Monoclinic Y2AuNiO6 from first principles

The starting structure is that of La2CuRhO6 (P21/c), with Rh replaced by Ni, La replaced by Y, and Cu replaced by Au.

VASP relaxed the atoms and the lattice in PBE+U, with PBE PAW potentials (O, Ni_pv, Y_sv, Au), a 520 eV cutoff, Gaussian smearing of 0.05 eV, U = 6.2 eV on Ni d and 5×4×3 k-points along the computed cell's own vectors. r2SCAN was run once at that geometry, with no U, from the same starting spins. The spins are collinear and spin–orbit coupling is left out, so no moment has an orbital part. An atom's moment is the part within a sphere round it, so the atoms' moments needn't add up to the cell's. In a test, such moments on V to Ni lay typically 0.2 to 0.4 μB from measured ordered moments. In a test, a search of spin orders like the one below ended with antiparallel spins for three in four known antiferromagnets, and with parallel ones for seven in eight ferromagnets.

Computing times, on virtual CPUs of a shared server
Method | k-points | Work | Runs | Total CPU time
PBE+U (VASP) | 5×4×3 | 1 cell of 20 atoms, relaxed | 8 | 4.5 h
r2SCAN (VASP) | 5×4×3 | 1 cell of 20 atoms, fixed geometry | 1 | 66 min
A total includes any relaxation, mostly from another method's geometry, and further runs for band edges, spin states, other properties or references, whose cells and meshes can differ.

The PBE+U formation energy is against the pure elements, each relaxed by the same method but with no U on Ni. It includes the fitted corrections of Wang et al. (2021) that the Materials Project uses: −0.687 eV for each O and −2.541 eV for each Ni. In a test on known compounds, such values lay typically 0.05 eV per atom from measured enthalpies, and over 0.18 in one case of ten. It doesn't show whether the crystal is stable against other compounds.

Net spin moment of the 20-atom cell: PBE+U gives 2.00 μB, r2SCAN gives 2.00 μB
Formation energy: PBE+U gives −2.347 eV/atom
Volume: PBE+U gives 12.14 Å³ per atom

In PBE+U the state given has parallel spins, and a gap at the computed k-points. Its spins started with sizes of 1 μB on Ni. The crystal was first relaxed from a start with parallel spins, and one other pattern of signs was then tried at that geometry. The first state is the one given. The other had antiparallel spins that cancel, and lay 5 meV per atom of Ni above it. So small a difference leaves the true order open. The relaxation kept the symmetry of the atoms and their starting spins. Any distortions of under 0.02 Å were then averaged out.

The crystal is monoclinic (P21/c). Its 20-atom cell in extended XYZ format, in Å:
20
Lattice="5.3855 0 -0.0153 0 5.9786 0 -5.3779 0 7.5541" pbc="T T T"
O 1.713 4.901 4.194
O -4.394 1.912 7.122
O 3.753 0.999 0.48
O -1.057 3.988 3.282
O -1.705 1.077 3.344
O 4.402 4.067 0.417
O -3.746 4.98 7.059
O 1.064 1.99 4.257
O 1.965 3.315 1.863
O 0.731 0.326 1.898
O -1.958 2.664 5.675
O -0.724 5.653 5.64
Ni 0 0 0
Ni -2.689 2.989 3.777
Y 2.827 5.456 1.884
Y -0.13 2.466 1.878
Y -2.819 0.523 5.655
Y 0.138 3.512 5.661
Au 0.004 0 3.769
Au 2.693 2.989 -0.008

Spin moments in μB, in the same order of atoms:
PBE+U: −0.01 −0.01 −0.18 −0.18 −0.01 −0.01 −0.18 −0.18 0.00 0.00 0.00 0.00 1.68 1.68 0.00 0.00 0.00 0.00 −0.28 −0.28
r2SCAN: 0.02 0.02 −0.15 −0.15 0.02 0.02 −0.15 −0.15 0.03 0.03 0.03 0.03 1.44 1.44 0.00 0.00 0.00 0.00 −0.23 −0.23